Relaxed structures: InAl5PAs5

In InAl5PAs5, every P atom was replaced by N or Sb. Each began in the structure of InAl5PAs5, and the atoms and the lattice relaxed within its symmetry.

InAl5PAs5 (Pmm2), relaxed in r2SCAN (VASP):
{"group": "Pmm2", "cell": {"a": 4.034, "b": 4.043, "c": 17.138}, "sites": [["Al", "1a", 0, 0, 0.3364], ["Al", "1a", 0, 0, 0.6656], ["Al", "1d", 0.5, 0.5, 0.1717], ["Al", "1d", 0.5, 0.5, 0.501], ["Al", "1d", 0.5, 0.5, 0.8299], ["As", "1b", 0, 0.5, 0.2542], ["As", "1b", 0, 0.5, 0.5834], ["As", "1c", 0.5, 0, 0.091], ["As", "1c", 0.5, 0, 0.4188], ["As", "1c", 0.5, 0, 0.7478], ["In", "1a", 0, 0, 0.9951], ["P", "1b", 0, 0.5, 0.9051]]}

InAl5PAs5 (Pmm2), relaxed in PBEsol (VASP):
{"group": "Pmm2", "cell": {"a": 4.037, "b": 4.045, "c": 17.117}, "sites": [["Al", "1a", 0, 0, 0.3362], ["Al", "1a", 0, 0, 0.6659], ["Al", "1d", 0.5, 0.5, 0.1712], ["Al", "1d", 0.5, 0.5, 0.5011], ["Al", "1d", 0.5, 0.5, 0.8305], ["As", "1b", 0, 0.5, 0.2538], ["As", "1b", 0, 0.5, 0.5836], ["As", "1c", 0.5, 0, 0.0902], ["As", "1c", 0.5, 0, 0.4187], ["As", "1c", 0.5, 0, 0.7483], ["In", "1a", 0, 0, 0.9948], ["P", "1b", 0, 0.5, 0.9055]]}

InAl5PAs5 (Pmm2), relaxed in HSE06 (VASP):
{"group": "Pmm2", "cell": {"a": 4.032, "b": 4.04, "c": 17.148}, "sites": [["Al", "1a", 0, 0, 0.3364], ["Al", "1a", 0, 0, 0.6656], ["Al", "1d", 0.5, 0.5, 0.1716], ["Al", "1d", 0.5, 0.5, 0.501], ["Al", "1d", 0.5, 0.5, 0.83], ["As", "1b", 0, 0.5, 0.2541], ["As", "1b", 0, 0.5, 0.5834], ["As", "1c", 0.5, 0, 0.0907], ["As", "1c", 0.5, 0, 0.4188], ["As", "1c", 0.5, 0, 0.7479], ["In", "1a", 0, 0, 0.9951], ["P", "1b", 0, 0.5, 0.9054]]}

InAl5NAs5 (Pmm2), relaxed in PBEsol (VASP):
{"group": "Pmm2", "cell": {"a": 3.89, "b": 3.981, "c": 16.416}, "sites": [["Al", "1a", 0, 0, 0.331], ["Al", "1a", 0, 0, 0.6838], ["Al", "1d", 0.5, 0.5, 0.1544], ["Al", "1d", 0.5, 0.5, 0.5074], ["Al", "1d", 0.5, 0.5, 0.8569], ["As", "1b", 0, 0.5, 0.2439], ["As", "1b", 0, 0.5, 0.5967], ["As", "1c", 0.5, 0, 0.0692], ["As", "1c", 0.5, 0, 0.4204], ["As", "1c", 0.5, 0, 0.7719], ["In", "1a", 0, 0, 0.9656], ["N", "1b", 0, 0.5, 0.899]]}

InAl5NAs5 (Pmm2), relaxed in HSE06 (VASP):
{"group": "Pmm2", "cell": {"a": 3.883, "b": 3.971, "c": 16.461}, "sites": [["Al", "1a", 0, 0, 0.3312], ["Al", "1a", 0, 0, 0.683], ["Al", "1d", 0.5, 0.5, 0.1551], ["Al", "1d", 0.5, 0.5, 0.507], ["Al", "1d", 0.5, 0.5, 0.8557], ["As", "1b", 0, 0.5, 0.2443], ["As", "1b", 0, 0.5, 0.596], ["As", "1c", 0.5, 0, 0.07], ["As", "1c", 0.5, 0, 0.4202], ["As", "1c", 0.5, 0, 0.7708], ["In", "1a", 0, 0, 0.9667], ["N", "1b", 0, 0.5, 0.9002]]}

InAl5SbAs5 (Pmm2), relaxed in PBEsol (VASP):
{"group": "Pmm2", "cell": {"a": 4.116, "b": 4.128, "c": 17.438}, "sites": [["Al", "1a", 0, 0, 0.344], ["Al", "1a", 0, 0, 0.6607], ["Al", "1d", 0.5, 0.5, 0.1849], ["Al", "1d", 0.5, 0.5, 0.5023], ["Al", "1d", 0.5, 0.5, 0.8192], ["As", "1b", 0, 0.5, 0.2648], ["As", "1b", 0, 0.5, 0.5816], ["As", "1b", 0, 0.5, 0.8973], ["As", "1c", 0.5, 0, 0.4233], ["As", "1c", 0.5, 0, 0.7401], ["In", "1a", 0, 0, 0.9889], ["Sb", "1c", 0.5, 0, 0.093]]}

InAl5SbAs5 (Pmm2), relaxed in HSE06 (VASP):
{"group": "Pmm2", "cell": {"a": 4.109, "b": 4.122, "c": 17.482}, "sites": [["Al", "1a", 0, 0, 0.344], ["Al", "1a", 0, 0, 0.6606], ["Al", "1d", 0.5, 0.5, 0.185], ["Al", "1d", 0.5, 0.5, 0.5023], ["Al", "1d", 0.5, 0.5, 0.819], ["As", "1b", 0, 0.5, 0.2648], ["As", "1b", 0, 0.5, 0.5816], ["As", "1b", 0, 0.5, 0.8972], ["As", "1c", 0.5, 0, 0.4232], ["As", "1c", 0.5, 0, 0.7399], ["In", "1a", 0, 0, 0.989], ["Sb", "1c", 0.5, 0, 0.0934]]}
